Relaxed structures: In5As2Sb3

Films of In5As2Sb3 with (010) faces were cut to different thicknesses. Each has the bulk's composition, and bare surfaces. Indices refer to the conventional cell of the ordered crystal (Cm). On the cubic axes of the simpler crystal in which As and Sb aren't told apart, (010) is of the type {110}. The in-plane lattice was held at the bulk's, and all atoms relaxed.

The (010) surface of In5As2Sb3 (Cm), 4.5 Å film, relaxed in r2SCAN:
20
Lattice="13.4926 0.0161 0 -2.9778 10.6261 0 0 0 15.2409" pbc="T T F"
Sb 11.775 0.636 6.119
Sb 5.805 2.773 6.055
Sb 1.254 9.08 6.065
As -0.232 4.835 6.361
As 7.305 7.021 6.368
In 3.9 1.026 7.19
In 11.503 3.168 7.348
In 5.554 5.296 7.307
In -0.508 7.262 7.336
In 6.962 9.458 7.299
In 7.727 1.957 7.905
In 1.704 4.137 7.942
In 3.268 8.473 7.893
In -2.681 10.601 7.933
In 9.158 6.347 8.051
As 2.048 1.7 8.873
As 5.025 10.156 8.88
Sb 3.54 5.941 9.122
Sb 9.489 3.775 9.176
Sb 11.062 8.094 9.186

The (010) surface of In5As2Sb3 (Cm), 4.5 Å film, relaxed in PBEsol:
20
Lattice="13.4146 0.022 0 -2.9559 10.5724 0 0 0 15.2409" pbc="T T F"
Sb 11.704 0.638 6.123
Sb 5.77 2.757 6.058
Sb 1.247 9.043 6.065
As -0.23 4.809 6.338
As 7.262 6.993 6.344
In 3.879 1.023 7.21
In 5.529 5.271 7.312
In -0.496 7.223 7.338
In 6.926 9.413 7.311
In 11.441 3.158 7.357
In 7.689 1.948 7.903
In 1.697 4.115 7.93
In 3.256 8.433 7.884
In -2.656 10.547 7.928
In 9.108 6.32 8.03
As 2.033 1.696 8.897
As 5 10.106 8.903
Sb 3.518 5.914 9.118
Sb 9.432 3.768 9.176
Sb 11 8.055 9.182

The (010) surface of In5As2Sb3 (Cm), 6.7 Å film, relaxed in r2SCAN:
30
Lattice="13.4926 0.0161 0 -2.9778 10.6261 0 0 0 17.4817" pbc="T T F"
Sb 1.551 9.05 6.15
Sb 12.032 0.506 6.162
Sb 6.045 2.627 6.157
As 0.098 4.704 6.328
As 7.485 6.996 6.326
In 3.839 1.045 6.923
In 11.548 3.182 6.886
In 5.566 5.306 6.885
In -0.449 7.205 6.891
In 6.896 9.478 6.956
In 13.286 0.162 8.741
As 2.011 1.692 8.741
In 7.227 2.119 8.741
Sb 9.513 3.847 8.741
In 1.209 4.271 8.741
Sb 3.537 5.946 8.741
In 8.584 6.565 8.741
Sb 11.049 8.02 8.741
In 2.769 8.7 8.741
As 5.042 10.161 8.741
In 6.896 9.478 10.525
In 3.839 1.045 10.559
In 11.548 3.182 10.595
In 5.566 5.306 10.596
In -0.449 7.205 10.59
As 0.098 4.704 11.154
As 7.485 6.996 11.156
Sb 12.032 0.506 11.32
Sb 6.045 2.627 11.325
Sb 1.551 9.05 11.332

The (010) surface of In5As2Sb3 (Cm), 6.7 Å film, relaxed in PBEsol:
30
Lattice="13.4146 0.022 0 -2.9559 10.5724 0 0 0 17.4817" pbc="T T F"
Sb 11.969 0.505 6.172
Sb 6.022 2.613 6.165
Sb 1.552 9.006 6.156
As 0.111 4.677 6.324
As 7.454 6.961 6.32
In 3.827 1.04 6.947
In 11.489 3.17 6.914
In 5.542 5.279 6.912
In -0.438 7.167 6.917
In 6.867 9.431 6.979
In 13.194 0.173 8.741
As 1.99 1.689 8.741
In 7.171 2.116 8.741
Sb 9.446 3.839 8.741
In 1.184 4.256 8.741
Sb 3.506 5.925 8.741
In 8.512 6.545 8.741
Sb 10.975 7.987 8.741
In 2.737 8.669 8.741
As 5.007 10.115 8.741
In 3.827 1.04 10.534
In 6.867 9.431 10.503
In 11.489 3.17 10.568
In 5.542 5.279 10.57
In -0.438 7.167 10.565
As 0.111 4.677 11.157
As 7.454 6.961 11.162
Sb 11.969 0.505 11.31
Sb 6.022 2.613 11.317
Sb 1.552 9.006 11.325

The (010) surface of In5As2Sb3 (Cm), 9.0 Å film, relaxed in r2SCAN:
40
Lattice="13.4926 0.0161 0 -2.9778 10.6261 0 0 0 19.7226" pbc="T T F"
Sb 12.013 0.516 6.07
Sb 6.036 2.629 6.093
Sb 1.512 9.067 6.091
As 0.114 4.709 6.326
As 7.47 6.981 6.325
In 11.614 3.155 6.985
In 5.614 5.261 7.017
In -0.393 7.19 7.008
In 3.916 1.035 7.059
In 6.99 9.453 7.081
In 13.43 0.129 8.513
In 7.376 2.058 8.545
In 2.913 8.645 8.532
In 8.704 6.505 8.62
In 1.294 4.253 8.66
As 2.074 1.69 8.822
Sb 9.598 3.814 8.813
Sb 11.112 8.003 8.814
As 5.128 10.12 8.811
Sb 3.612 5.912 8.857
Sb 11.847 0.607 10.865
Sb 5.855 2.682 10.908
As -0.129 4.799 10.912
As 7.331 7.011 10.9
Sb 1.363 9.119 10.909
In 3.446 1.184 11.103
In 6.552 9.574 11.063
In 11.148 3.34 11.191
In 5.195 5.434 11.21
In -0.859 7.363 11.178
In 1.733 4.132 12.642
In 7.843 1.886 12.715
In 9.173 6.356 12.664
In 3.378 8.46 12.737
In -2.621 10.566 12.705
As 2.213 1.659 13.398
As 5.371 10.03 13.396
Sb 9.748 3.762 13.631
Sb -2.199 7.934 13.63
Sb 3.778 5.821 13.653

The (010) surface of In5As2Sb3 (Cm), 9.0 Å film, relaxed in PBEsol:
40
Lattice="13.4146 0.022 0 -2.9559 10.5724 0 0 0 19.7226" pbc="T T F"
Sb 11.944 0.519 6.08
Sb 6.006 2.617 6.105
Sb 1.503 9.026 6.099
As 0.121 4.684 6.327
As 7.431 6.947 6.319
In 11.555 3.141 7.023
In -0.381 7.153 7.041
In 3.908 1.03 7.098
In 5.589 5.233 7.052
In 6.964 9.406 7.111
In 13.352 0.137 8.51
In 7.333 2.053 8.548
In 2.895 8.605 8.526
In 8.649 6.478 8.613
In 1.283 4.235 8.662
As 2.059 1.685 8.841
Sb 9.54 3.802 8.835
Sb 11.045 7.97 8.831
As 5.098 10.074 8.823
Sb 3.588 5.887 8.878
Sb 11.773 0.611 10.845
Sb 5.815 2.672 10.892
As -0.131 4.776 10.899
As 7.289 6.982 10.882
Sb 1.355 9.077 10.888
In 3.419 1.181 11.109
In 6.512 9.533 11.061
In 11.08 3.33 11.197
In 5.166 5.412 11.213
In -0.853 7.329 11.175
In 1.735 4.109 12.612
In 9.137 6.327 12.624
In 7.804 1.878 12.681
In 3.37 8.416 12.7
In -2.597 10.509 12.67
As 2.202 1.65 13.404
As 5.35 9.981 13.396
Sb 9.689 3.751 13.623
Sb 3.758 5.794 13.642
Sb -2.179 7.892 13.617
